Relaxed structures: Ag3VO4

Biaxial strain was applied to Ag3VO4 in the (001) plane. Positive strain is tensile. The atoms and the rest of the lattice relaxed, so that the only stress is the imposed one.

Ag3VO4 (C2/c), relaxed in r2SCAN (VASP):
{"group": "C2/c", "cell": {"a": 10.068, "b": 4.989, "c": 10.212, "beta": 115.62}, "sites": [["Ag", "4a", 0, 0, 0], ["Ag", "8f", 0.2378, 0.4529, 0.0943], ["O", "8f", 0.093, 0.3326, 0.3984], ["O", "8f", 0.1214, 0.2645, 0.713], ["V", "4e", 0, 0.4639, 0.75]]}

Ag3VO4 (C2/c), relaxed in revTPSS (VASP):
{"group": "C2/c", "cell": {"a": 9.664, "b": 5.049, "c": 10.239, "beta": 114.82}, "sites": [["Ag", "4a", 0, 0, 0], ["Ag", "8f", 0.2379, 0.4492, 0.0915], ["O", "8f", 0.0948, 0.341, 0.3967], ["O", "8f", 0.1265, 0.2515, 0.7093], ["V", "4e", 0, 0.4511, 0.75]]}

Ag3VO4 (C2/c), relaxed in PBE (SIESTA):
{"group": "C2/c", "cell": {"a": 10.226, "b": 5.048, "c": 10.316, "beta": 116.0}, "sites": [["Ag", "4a", 0, 0, 0], ["Ag", "8f", 0.2384, 0.4528, 0.0953], ["O", "8f", 0.0936, 0.3278, 0.3979], ["O", "8f", 0.1201, 0.2719, 0.712], ["V", "4e", 0, 0.4691, 0.75]]}

Ag3VO4 (C2/c), -1.5% biaxial strain in the (001) plane, relaxed in r2SCAN (VASP):
{"group": "C2/c", "cell": {"a": 9.921, "b": 4.913, "c": 10.358, "beta": 115.27}, "sites": [["Ag", "4a", 0, 0, 0], ["Ag", "8f", 0.2345, 0.4521, 0.0919], ["O", "8f", 0.0908, 0.3286, 0.3979], ["O", "8f", 0.125, 0.2647, 0.7166], ["V", "4e", 0, 0.4665, 0.75]]}

Ag3VO4 (C2/c), -1.5% biaxial strain in the (001) plane, relaxed in PBEsol (VASP):
{"group": "C2/c", "cell": {"a": 9.732, "b": 4.916, "c": 10.178, "beta": 115.1}, "sites": [["Ag", "4a", 0, 0, 0], ["Ag", "8f", 0.2363, 0.4507, 0.092], ["O", "8f", 0.0935, 0.3375, 0.3979], ["O", "8f", 0.1257, 0.2521, 0.7115], ["V", "4e", 0, 0.4539, 0.75]]}

Ag3VO4 (C2/c), -1.5% biaxial strain in the (001) plane, relaxed in PBE (SIESTA):
{"group": "C2/c", "cell": {"a": 10.077, "b": 4.971, "c": 10.454, "beta": 115.57}, "sites": [["Ag", "4a", 0, 0, 0], ["Ag", "8f", 0.2357, 0.4519, 0.0933], ["O", "8f", 0.0926, 0.3274, 0.397], ["O", "8f", 0.1225, 0.2683, 0.7138], ["V", "4e", 0, 0.4682, 0.75]]}

Ag3VO4 (C2/c), +1.5% biaxial strain in the (001) plane, relaxed in r2SCAN (VASP):
{"group": "C2/c", "cell": {"a": 10.223, "b": 5.062, "c": 10.081, "beta": 115.97}, "sites": [["Ag", "4a", 0, 0, 0], ["Ag", "8f", 0.2414, 0.4548, 0.0971], ["O", "8f", 0.0958, 0.3389, 0.3983], ["O", "8f", 0.1175, 0.2618, 0.7087], ["V", "4e", 0, 0.4592, 0.75]]}

Ag3VO4 (C2/c), +1.5% biaxial strain in the (001) plane, relaxed in PBEsol (VASP):
{"group": "C2/c", "cell": {"a": 10.029, "b": 5.065, "c": 9.914, "beta": 115.66}, "sites": [["Ag", "4a", 0, 0, 0], ["Ag", "8f", 0.2436, 0.4539, 0.097], ["O", "8f", 0.0995, 0.3509, 0.3973], ["O", "8f", 0.1182, 0.2477, 0.703], ["V", "4e", 0, 0.4444, 0.75]]}

Ag3VO4 (C2/c), +1.5% biaxial strain in the (001) plane, relaxed in PBE (SIESTA):
{"group": "C2/c", "cell": {"a": 10.384, "b": 5.123, "c": 10.177, "beta": 116.36}, "sites": [["Ag", "4a", 0, 0, 0], ["Ag", "8f", 0.2415, 0.4542, 0.0978], ["O", "8f", 0.0952, 0.3308, 0.3985], ["O", "8f", 0.117, 0.2728, 0.7092], ["V", "4e", 0, 0.4676, 0.75]]}

Ag3VO4 (C2/c), +3% biaxial strain in the (001) plane, relaxed in r2SCAN (VASP):
{"group": "C2/c", "cell": {"a": 10.375, "b": 5.137, "c": 9.966, "beta": 116.3}, "sites": [["Ag", "4a", 0, 0, 0], ["Ag", "8f", 0.2452, 0.4573, 0.1001], ["O", "8f", 0.0989, 0.3467, 0.3979], ["O", "8f", 0.1135, 0.2582, 0.7043], ["V", "4e", 0, 0.4535, 0.75]]}

Ag3VO4 (C2/c), +3% biaxial strain in the (001) plane, relaxed in PBEsol (VASP):
{"group": "C2/c", "cell": {"a": 10.177, "b": 5.14, "c": 9.817, "beta": 116.06}, "sites": [["Ag", "4a", 0, 0, 0], ["Ag", "8f", 0.2468, 0.4555, 0.0992], ["O", "8f", 0.1018, 0.3562, 0.3971], ["O", "8f", 0.115, 0.247, 0.7], ["V", "4e", 0, 0.4414, 0.75]]}

Ag3VO4 (C2/c), +3% biaxial strain in the (001) plane, relaxed in revTPSS (VASP):
{"group": "C2/c", "cell": {"a": 9.95, "b": 5.204, "c": 9.972, "beta": 115.35}, "sites": [["Ag", "4a", 0, 0, 0], ["Ag", "8f", 0.2448, 0.4513, 0.096], ["O", "8f", 0.0996, 0.3487, 0.3971], ["O", "8f", 0.1199, 0.2534, 0.7027], ["V", "4e", 0, 0.4478, 0.75]]}

Ag3VO4 (C2/c), +3% biaxial strain in the (001) plane, relaxed in PBE (SIESTA):
{"group": "C2/c", "cell": {"a": 10.538, "b": 5.198, "c": 10.06, "beta": 116.74}, "sites": [["Ag", "4a", 0, 0, 0], ["Ag", "8f", 0.2446, 0.4569, 0.1007], ["O", "8f", 0.0969, 0.3354, 0.3987], ["O", "8f", 0.1139, 0.2719, 0.7064], ["V", "4e", 0, 0.4647, 0.75]]}

Ag3VO4 (C2/c), +3% biaxial strain in the (001) plane, other dimensions held, relaxed in r2SCAN (VASP):
{"group": "C2/c", "cell": {"a": 10.375, "b": 5.137, "c": 10.269, "beta": 116.3}, "sites": [["Ag", "4a", 0, 0, 0], ["Ag", "8f", 0.2448, 0.462, 0.0987], ["O", "8f", 0.0984, 0.3608, 0.3951], ["O", "8f", 0.113, 0.2447, 0.7051], ["V", "4e", 0, 0.4413, 0.75]]}

Ag3VO4 (C2/c), +3% biaxial strain in the (001) plane, other dimensions held, relaxed in PBEsol (VASP):
{"group": "C2/c", "cell": {"a": 10.177, "b": 5.14, "c": 10.092, "beta": 116.03}, "sites": [["Ag", "4a", 0, 0, 0], ["Ag", "8f", 0.2461, 0.4586, 0.0974], ["O", "8f", 0.1006, 0.3684, 0.3951], ["O", "8f", 0.115, 0.2352, 0.7019], ["V", "4e", 0, 0.4312, 0.75]]}

Ag3VO4 (C2/c), +3% biaxial strain in the (001) plane, other dimensions held, relaxed in PBE (SIESTA):
{"group": "C2/c", "cell": {"a": 10.538, "b": 5.198, "c": 10.373, "beta": 116.65}, "sites": [["Ag", "4a", 0, 0, 0], ["Ag", "8f", 0.2446, 0.4623, 0.0995], ["O", "8f", 0.0968, 0.3516, 0.3953], ["O", "8f", 0.1133, 0.2565, 0.7062], ["V", "4e", 0, 0.4504, 0.75]]}
